Relaxed structures: MgGeP2

In MgGeP2, every Mg atom was replaced by Ca, Cu, Sn or Pb. Each began in the structure of MgGeP2, and the atoms and the lattice relaxed within its symmetry.

CaGeP2 (I-42d), unstable to distortion according to a learned potential, relaxed in MS0 (VASP):
{"group": "I-42d", "cell": {"a": 6.655, "c": 8.469}, "sites": [["Ca", "4a", 0, 0, 0], ["Ge", "4b", 0, 0, 0.5], ["P", "8d", 0.1792, 0.75, 0.625]]}

CaGeP2 (I-42d), unstable to distortion according to a learned potential, relaxed in r2SCAN+SOC (our DFT code):
{"group": "I-42d", "cell": {"a": 6.674, "c": 8.279}, "sites": [["Ca", "4a", 0, 0, 0], ["Ge", "4b", 0, 0, 0.5], ["P", "8d", 0.182, 0.75, 0.625]]}

CaGeP2 (I-42d), unstable to distortion according to a learned potential, relaxed in LDA (CP2K):
{"group": "I-42d", "cell": {"a": 6.625, "c": 7.937}, "sites": [["Ca", "4a", 0, 0, 0], ["Ge", "4b", 0, 0, 0.5], ["P", "8d", 0.1837, 0.75, 0.625]]}

CuGeP2 (I-42d), relaxed in MS0 (VASP):
{"group": "I-42d", "cell": {"a": 5.327, "c": 10.452}, "sites": [["Cu", "4a", 0, 0, 0], ["Ge", "4b", 0, 0, 0.5], ["P", "8d", 0.2385, 0.75, 0.125]]}

SnGeP2 (I-42d), unstable to distortion according to a learned potential, relaxed in MS0 (VASP):
{"group": "I-42d", "cell": {"a": 6.617, "c": 8.298}, "sites": [["Ge", "4b", 0, 0, 0.5], ["P", "8d", 0.1911, 0.75, 0.625], ["Sn", "4a", 0, 0, 0]]}

SnGeP2 (I-42d), unstable to distortion according to a learned potential, relaxed in r2SCAN+SOC (our DFT code):
{"group": "I-42d", "cell": {"a": 6.591, "c": 8.372}, "sites": [["Ge", "4b", 0, 0, 0.5], ["P", "8d", 0.1969, 0.75, 0.625], ["Sn", "4a", 0, 0, 0]]}

SnGeP2 (I-42d), unstable to distortion according to a learned potential, relaxed in LDA (CP2K):
{"group": "I-42d", "cell": {"a": 6.477, "c": 8.085}, "sites": [["Ge", "4b", 0, 0, 0.5], ["P", "8d", 0.2069, 0.75, 0.625], ["Sn", "4a", 0, 0, 0]]}

PbGeP2 (I-42d), unstable to distortion according to a learned potential, relaxed in MS0 (VASP):
{"group": "I-42d", "cell": {"a": 6.736, "c": 8.468}, "sites": [["Ge", "4b", 0, 0, 0.5], ["P", "8d", 0.1764, 0.75, 0.625], ["Pb", "4a", 0, 0, 0]]}

PbGeP2 (I-42d), unstable to distortion according to a learned potential, relaxed in r2SCAN+SOC (our DFT code):
{"group": "I-42d", "cell": {"a": 6.758, "c": 8.393}, "sites": [["Ge", "4b", 0, 0, 0.5], ["P", "8d", 0.1784, 0.75, 0.625], ["Pb", "4a", 0, 0, 0]]}

PbGeP2 (I-42d), unstable to distortion according to a learned potential, relaxed in LDA (CP2K):
{"group": "I-42d", "cell": {"a": 6.671, "c": 7.999}, "sites": [["Ge", "4b", 0, 0, 0.5], ["P", "8d", 0.1846, 0.75, 0.625], ["Pb", "4a", 0, 0, 0]]}
